Relaxed structures: AlB5N4P2

In AlB5N4P2, every Al atom was replaced by Ga or In. Each began in the structure of AlB5N4P2, and the atoms and the lattice relaxed within its symmetry.

AlB5N4P2 (P-6m2), unstable to distortion according to a learned potential, relaxed in rVV10:
{"group": "P-6m2", "cell": {"a": 2.884, "c": 20.709}, "sites": [["Al", "1a", 0, 0, 0], ["B", "1f", "2/3", "1/3", 0.5], ["B", "2g", 0, 0, 0.3449], ["B", "2i", "2/3", "1/3", 0.1571], ["N", "1b", 0, 0, 0.5], ["N", "1c", "1/3", "2/3", 0], ["N", "2g", 0, 0, 0.157], ["P", "2h", "1/3", "2/3", 0.3228]]}

GaB5N4P2 (P-6m2), unstable to distortion according to a learned potential, relaxed in rVV10:
{"group": "P-6m2", "cell": {"a": 2.921, "c": 20.983}, "sites": [["B", "1f", "2/3", "1/3", 0.5], ["B", "2g", 0, 0, 0.3429], ["B", "2i", "2/3", "1/3", 0.1591], ["Ga", "1a", 0, 0, 0], ["N", "1b", 0, 0, 0.5], ["N", "1c", "1/3", "2/3", 0], ["N", "2g", 0, 0, 0.159], ["P", "2h", "1/3", "2/3", 0.3246]]}

InB5N4P2 (P-6m2), unstable to distortion according to a learned potential, relaxed in rVV10:
{"group": "P-6m2", "cell": {"a": 3.063, "c": 21.236}, "sites": [["B", "1f", "2/3", "1/3", 0.5], ["B", "2g", 0, 0, 0.3296], ["B", "2i", "2/3", "1/3", 0.1591], ["In", "1a", 0, 0, 0], ["N", "1b", 0, 0, 0.5], ["N", "1c", "1/3", "2/3", 0], ["N", "2g", 0, 0, 0.1583], ["P", "2h", "1/3", "2/3", 0.3295]]}
